Crystal record: SrTiF6 (R-3m)

This crystal was built from SrGeF6 (R-3m) by replacing Ge by Ti.

The geometry is from HSE06 (our DFT code, 420 eV cutoff) under symmetry constraints. Single-point runs followed with RPA@r2SCAN (VASP). Values from r2SCAN (our DFT code) and PBEsol+U (our DFT code; an effective U of 4 eV on Ti d (orthogonalised atomic orbitals)) follow a separate relaxation.

Computing times, on virtual CPUs of a shared AMD EPYC server
Method | k-points | One run
HSE06 (our DFT code) | 5×5×5 | 24 s on 2 CPUs
r2SCAN (our DFT code) | 5×5×5 | 12 s on 1 CPU
PBEsol+U (our DFT code) | 5×5×5 | 6.2 s on 1 CPU
GLLB-SC (GPAW) | 5×5×5 | not given
TASK (VASP) | 5×5×5 | not given
RS-DDH (VASP) | 3×3×3 | not given
RPA@r2SCAN (VASP) | n/a | not given
HSE06+BSE (VASP) | 5×5×5 | not given
One run is the wall time to compute the 8-atom cell from scratch, at fixed geometry with those k-points, plus any analysis of its bands, orbitals and charges, which differs between methods. One run of RS-DDH (VASP) leaves out the run for its permittivity. The time of a method with +BSE in its name includes its semilocal bands and screening, but not the run whose gap it borrows. The RPA's time for a cell covers about twenty starts of its program, on the primitive cell and several k-meshes, which count as one run.

The RPA's numerical error is about 5 meV per atom in a crystal with a clear gap and 15 in one without, or at times three times that, so it doesn't resolve smaller differences.

{"space_group": "R-3m (No. 166, hexagonal axes)", "abc_angstrom": [7.207, 7.207, 7.048], "angles": [90, 90, 120], "sites": [["F", "18h", 0.2148, 0.4297, 0.0064], ["Ti", "3b", 0, 0, 0.5], ["Sr", "3a", 0, 0, 0]]}

Ti has 6 F at 1.86 Å.

At 0 K, HSE06 finds a vibration that is very soft or unstable.

Property | Method and value
Band gap (eV) | HSE06 gives 6.69, r2SCAN gives 4.91, PBEsol+U gives 4.66
Formation energy (eV/atom) | HSE06 gives −3.795, r2SCAN gives −3.930, RPA@r2SCAN gives −3.750
Volume per atom (Å³) | HSE06 gives 13.21, r2SCAN gives 12.91, PBEsol+U gives 12.93
Mean static permittivity | PBEsol+U gives 20.5
Bulk modulus (GPa) | PBEsol+U gives 63
Harmonic-mean electron mass (m_e) | r2SCAN gives 5.054, PBEsol+U gives 4.538

In HSE06 the gap is indirect. The hybrid RS-DDH in the program VASP disagrees on the band gap, giving 8.99 eV. Excitons were added by the Bethe-Salpeter equation (HSE06+BSE, in VASP), on PBEsol bands moved rigidly to the gap of HSE06. In tests, such excitons' binding energies lay up to 35% above those of published calculations. The ions are held still. In a polar crystal their screening weakens the real binding, at times severalfold if it is well under 1 eV. The equation's k-mesh and limited bands can put its refractive index 5% off, or 10% near the absorption edge. HSE06's gap is often 1 to 3 eV too narrow in a wide-gap crystal, and about 1 eV in a thin film, which puts the excitons too low by as much, and an index up to 15% too high. In HSE06+BSE, the lowest direct exciton's binding energy is 3.01 eV, the lowest bright exciton's energy is 4.50 eV and the mean refractive index at 589 nm is 1.65. The binding energy counts from the smallest direct gap, and that exciton is dark or weak.